Relaxed structures: Cu3TaSe2S2

In Cu3TaSe2S2, every Ta atom was replaced by As or Nb. Each began in the structure of Cu3TaSe2S2, and the atoms and the lattice relaxed within its symmetry.

Cu3TaSe2S2 (Cmm2), relaxed in r2SCAN (VASP):
{"group": "Cmm2", "cell": {"a": 7.773, "b": 8.023, "c": 5.578}, "sites": [["Cu", "2a", 0, 0, 0.5055], ["Cu", "4c", 0.25, 0.25, 0.9879], ["S", "4e", 0, 0.2333, 0.7588], ["Se", "4d", 0.2419, 0.5, 0.2498], ["Ta", "2a", 0, 0, 0.0015]]}

Cu3AsSe2S2 (Cmm2), unstable to distortion according to a learned potential, relaxed in PBE (VASP):
{"group": "Cmm2", "cell": {"a": 7.64, "b": 7.822, "c": 5.48}, "sites": [["As", "2a", 0, 0, 0.0274], ["Cu", "2a", 0, 0, 0.4657], ["Cu", "4c", 0.25, 0.25, 0.9956], ["S", "4e", 0, 0.2209, 0.7502], ["Se", "4d", 0.1694, 0.5, 0.2576]]}

Cu3NbSe2S2 (Cmm2), relaxed in r2SCAN (VASP):
{"group": "Cmm2", "cell": {"a": 7.761, "b": 8.009, "c": 5.57}, "sites": [["Cu", "2a", 0, 0, 0.5062], ["Cu", "4c", 0.25, 0.25, 0.9876], ["Nb", "2a", 0, 0, 0.0013], ["S", "4e", 0, 0.2341, 0.7581], ["Se", "4d", 0.2415, 0.5, 0.2505]]}

Cu3AsSe2S2 (Cmm2), held on the lattice of Cu3TaSe2S2, relaxed in r2SCAN (VASP):
{"group": "Cmm2", "cell": {"a": 7.772, "b": 8.022, "c": 5.578}, "sites": [["As", "2a", 0, 0, 0.0335], ["Cu", "2a", 0, 0, 0.4652], ["Cu", "4c", 0.25, 0.25, 0.9978], ["S", "4e", 0, 0.2087, 0.763], ["Se", "4d", 0.1658, 0.5, 0.2398]]}

Cu3AsSe2S2 (Cmm2), held on the lattice of Cu3TaSe2S2, relaxed in PBE (VASP):
{"group": "Cmm2", "cell": {"a": 7.843, "b": 8.127, "c": 5.642}, "sites": [["As", "2a", 0, 0, 0.0383], ["Cu", "2a", 0, 0, 0.4729], ["Cu", "4c", 0.25, 0.25, 0.9959], ["S", "4e", 0, 0.2077, 0.7645], ["Se", "4d", 0.1679, 0.5, 0.234]]}
